Relaxed structures: YGaSe2

Films of YGaSe2 with (11-20) faces were cut to different thicknesses. Each has the bulk's composition, and bare surfaces. Indices refer to the conventional cell of the ordered crystal (R-3m). On the cubic axes of the simpler crystal in which Ga and Y aren't told apart, (11-20) is of the type {110}. The in-plane lattice was held at the bulk's, and all atoms relaxed.

The (11-20) surface of YGaSe2 (R-3m), 4.0 Å film, relaxed in HSE06 (VASP):
8
Lattice="7.6471 0.0052 0 -2.2151 6.768 0 0 0 15.0151" pbc="T T F"
Se 1.162 1.955 6.456
Se 4.269 4.819 6.456
Ga 3.824 0.003 6.613
Y -1.108 3.384 7.082
Y 0 0 7.933
Ga 2.716 3.387 8.402
Se 5.377 1.435 8.56
Se 0.055 5.339 8.56

The (11-20) surface of YGaSe2 (R-3m), 4.0 Å film, relaxed in PBEsol (GPAW):
8
Lattice="7.4813 0.0009 0 -2.1708 6.6327 0 0 0 15.0151" pbc="T T F"
Se 1.194 1.847 6.494
Se 4.116 4.786 6.494
Ga 3.741 0 6.611
Y -1.085 3.316 6.968
Y 0 0 8.047
Ga 2.655 3.317 8.404
Se 5.202 1.47 8.522
Se 0.109 5.164 8.522

The (11-20) surface of YGaSe2 (R-3m), 4.0 Å film, relaxed in r2SCAN (VASP):
8
Lattice="7.6105 -0.0093 0 -2.2173 6.7748 0 0 0 15.0151" pbc="T T F"
Se 1.176 1.95 6.469
Se 4.218 4.815 6.469
Ga 3.805 -0.005 6.622
Y -1.109 3.387 7.057
Y 0 0 7.958
Ga 2.697 3.383 8.393
Se 5.326 1.428 8.546
Se 0.067 5.338 8.546

The (11-20) surface of YGaSe2 (R-3m), 6.0 Å film, relaxed in HSE06 (VASP):
12
Lattice="7.6471 0.0052 0 -2.2151 6.768 0 0 0 17.0301" pbc="T T F"
Ga 3.824 0.003 6.455
Se 1.022 1.743 6.459
Se 4.41 5.03 6.459
Y -1.108 3.384 6.693
Y 0 0 8.515
Se 5.261 1.673 8.515
Ga 2.716 3.387 8.515
Se 0.171 5.1 8.515
Y -1.108 3.384 10.337
Ga 3.824 0.003 10.575
Se 1.022 1.743 10.571
Se 4.41 5.03 10.571

The (11-20) surface of YGaSe2 (R-3m), 6.0 Å film, relaxed in PBEsol (GPAW):
12
Lattice="7.4813 0.0009 0 -2.1708 6.6327 0 0 0 17.0301" pbc="T T F"
Ga 3.741 0 6.513
Se 1.084 1.715 6.508
Se 4.226 4.919 6.508
Y -1.085 3.316 6.691
Y 0 0 8.515
Se 5.099 1.654 8.515
Ga 2.655 3.317 8.515
Se 0.211 4.98 8.515
Y -1.085 3.316 10.34
Ga 3.741 0 10.517
Se 1.084 1.715 10.522
Se 4.226 4.919 10.522

The (11-20) surface of YGaSe2 (R-3m), 6.0 Å film, relaxed in r2SCAN (VASP):
12
Lattice="7.6105 -0.0093 0 -2.2173 6.7748 0 0 0 17.0301" pbc="T T F"
Ga 3.805 -0.005 6.479
Se 1.036 1.746 6.465
Se 4.357 5.019 6.465
Y -1.109 3.387 6.679
Y 0 0 8.515
Se 5.211 1.655 8.515
Ga 2.697 3.383 8.515
Se 0.182 5.11 8.515
Y -1.109 3.387 10.351
Ga 3.805 -0.005 10.551
Se 1.036 1.746 10.565
Se 4.357 5.019 10.565

The (11-20) surface of YGaSe2 (R-3m), 8.1 Å film, relaxed in HSE06 (VASP):
16
Lattice="7.6471 0.0052 0 -2.2151 6.768 0 0 0 19.0452" pbc="T T F"
Se 1.085 1.764 6.409
Se 4.347 5.009 6.409
Ga 3.824 0.003 6.628
Y -1.108 3.384 6.762
Ga 2.716 3.387 8.171
Y 0 0 8.28
Se 5.348 1.709 8.519
Se 0.083 5.064 8.519
Se 1.191 1.68 10.526
Se 4.241 5.093 10.526
Y -1.108 3.384 10.766
Ga 3.824 0.003 10.875
Y 0 0 12.284
Ga 2.716 3.387 12.418
Se 5.454 1.625 12.636
Se -0.022 5.148 12.636

The (11-20) surface of YGaSe2 (R-3m), 8.1 Å film, relaxed in PBEsol (GPAW):
16
Lattice="7.4813 0.0009 0 -2.1708 6.6327 0 0 0 19.0452" pbc="T T F"
Se 1.132 1.728 6.488
Se 4.179 4.906 6.488
Ga 3.741 0 6.666
Y -1.085 3.316 6.77
Y 0 0 8.334
Ga 2.655 3.317 8.252
Se 5.177 1.68 8.534
Se 0.134 4.954 8.534
Se 1.219 1.638 10.511
Se 4.091 4.996 10.511
Y -1.085 3.316 10.711
Ga 3.741 0 10.793
Y 0 0 12.276
Ga 2.655 3.317 12.38
Se 5.264 1.589 12.557
Se 0.046 5.044 12.557

The (11-20) surface of YGaSe2 (R-3m), 8.1 Å film, relaxed in r2SCAN (VASP):
16
Lattice="7.6105 -0.0093 0 -2.2173 6.7748 0 0 0 19.0452" pbc="T T F"
Se 1.104 1.768 6.42
Se 4.29 4.997 6.42
Ga 3.805 -0.005 6.643
Y -1.109 3.387 6.735
Ga 2.697 3.383 8.166
Y 0 0 8.287
Se 5.306 1.698 8.506
Se 0.087 5.067 8.506
Se 1.196 1.68 10.539
Se 4.197 5.086 10.539
Y -1.109 3.387 10.759
Ga 3.805 -0.005 10.879
Y 0 0 12.31
Ga 2.697 3.383 12.402
Se 5.398 1.61 12.625
Se -0.005 5.156 12.625

The (11-20) surface of YGaSe2 (R-3m), 10.1 Å film, relaxed in HSE06 (VASP):
20
Lattice="7.6471 0.0052 0 -2.2151 6.768 0 0 0 21.0603" pbc="T T F"
Se 1.076 1.764 6.407
Se 4.356 5.009 6.407
Ga 3.824 0.003 6.49
Y -1.108 3.384 6.681
Ga 2.716 3.387 8.25
Y 0 0 8.382
Se 5.312 1.717 8.466
Se 0.12 5.056 8.466
Ga 3.824 0.003 10.53
Se 1.084 1.604 10.53
Y -1.108 3.384 10.53
Se 4.348 5.169 10.53
Se 5.312 1.717 12.594
Se 0.12 5.056 12.594
Y 0 0 12.679
Ga 2.716 3.387 12.811
Y -1.108 3.384 14.379
Ga 3.824 0.003 14.57
Se 1.076 1.764 14.653
Se 4.356 5.009 14.653

The (11-20) surface of YGaSe2 (R-3m), 10.1 Å film, relaxed in PBEsol (GPAW):
20
Lattice="7.4813 0.0009 0 -2.1708 6.6327 0 0 0 21.0603" pbc="T T F"
Se 1.119 1.73 6.495
Se 4.191 4.903 6.495
Ga 3.741 0 6.57
Y -1.085 3.316 6.718
Ga 2.655 3.317 8.332
Y 0 0 8.433
Se 5.146 1.682 8.509
Se 0.165 4.952 8.509
Ga 3.741 0 10.53
Se 1.137 1.594 10.53
Y -1.085 3.316 10.53
Se 4.173 5.04 10.53
Y 0 0 12.627
Se 5.146 1.682 12.552
Se 0.165 4.952 12.552
Ga 2.655 3.317 12.728
Y -1.085 3.316 14.342
Ga 3.741 0 14.49
Se 1.119 1.73 14.565
Se 4.191 4.903 14.565

The (11-20) surface of YGaSe2 (R-3m), 10.1 Å film, relaxed in r2SCAN (VASP):
20
Lattice="7.6105 -0.0093 0 -2.2173 6.7748 0 0 0 21.0603" pbc="T T F"
Se 1.092 1.771 6.412
Se 4.301 4.994 6.412
Ga 3.805 -0.005 6.513
Y -1.109 3.387 6.663
Ga 2.697 3.383 8.232
Y 0 0 8.382
Se 5.266 1.703 8.46
Se 0.127 5.063 8.46
Ga 3.805 -0.005 10.53
Se 1.086 1.606 10.53
Y -1.109 3.387 10.53
Se 4.307 5.16 10.53
Se 5.266 1.703 12.6
Se 0.127 5.063 12.6
Y 0 0 12.678
Ga 2.697 3.383 12.829
Y -1.109 3.387 14.397
Ga 3.805 -0.005 14.548
Se 1.092 1.771 14.649
Se 4.301 4.994 14.649
